Ti2Pt2S6TeSe (P1)

This crystal was built from TiPtS3Se (Cm; itself made from PtS2 by substitution) by replacing 50% of the Se by Te in an ordered pattern.

Method
r2SCAN+D3(BJ): meta-GGA DFT (our DFT code), gave the structure
HSE06+D3(BJ): hybrid DFT (VASP), at the r2SCAN+D3(BJ) geometry
rVV10: plane-wave DFT (our DFT code), relaxed for itself

Computing times, on virtual CPUs of a shared AMD EPYC server
Method | k-points | One run
r2SCAN+D3(BJ) (our DFT code) | 6×6×5 | 3 min on 2 CPUs
rVV10 (our DFT code) | 6×6×5 | 3.1 min on 1 CPU
r2SCAN+D3(BJ)-ATM (our DFT code) | 6×6×5 | 1.9 min on 2 CPUs
HISS (our DFT code) | 3×3×3 | 73 s on 2 CPUs
HSE06+D3(BJ) (VASP) | 3×3×3 | not given
One run is the wall time to compute the 12-atom cell from scratch, at fixed geometry with those k-points, plus any analysis of its bands, orbitals and charges, which differs between methods. Semilocal runs correct the energies, forces and stresses of HSE06+D3(BJ) (VASP) for a coarse k-mesh, and a single run's time leaves them out.

Spin-orbit coupling is left out of the properties listed below, though the crystal holds Pt and Te. The formation energy's elemental references include the S8 molecule. The HSE06+D3(BJ) k-mesh is coarse, which can put its gap about 0.05 eV off.

Structure
The crystal is triclinic (P1). Its primitive cell in fractional coordinates:
a, b, c = 6.629, 6.891, 6.899 Å; α, β, γ = 105.95°, 77.79°, 61.31°
S 0.946 0.2654 0.8424
S 0.4481 0.7622 0.3394
S 0.5376 0.2112 0.6654
S 0.0395 0.71 0.1641
S 0.9684 0.2954 0.3378
S 0.4817 0.7989 0.8384
Ti 0.4778 0.5304 0.9728
Ti 0.9809 0.0241 0.4794
Te 0.533 0.2008 0.1662
Se 0.0522 0.7166 0.6692
Pt 0.0207 0.9898 0.0096
Pt 0.5143 0.4951 0.5153

Stability
At 0 K, rVV10 finds no imaginary vibration at the zone centre.

Properties
Property | r2SCAN+D3(BJ) | HSE06+D3(BJ) | rVV10
Band gap (eV) | 0.27 | 0.63 | 0.02
Formation energy (eV/atom) | −0.945 | n/a | −0.842
Volume per atom (Å³) | 20.23 | n/a | 20.90
Bulk modulus (GPa) | 41 | n/a | 41
Harmonic-mean electron mass (m_e) | n/a | 0.402 | n/a
Harmonic-mean hole mass (m_e) | n/a | 0.62 | n/a

The hybrid HISS in our DFT code disagrees on the band gap, giving 0.89 eV. The tight-binding model GFN1-xTB has no result, as it relaxes the crystal to another structure.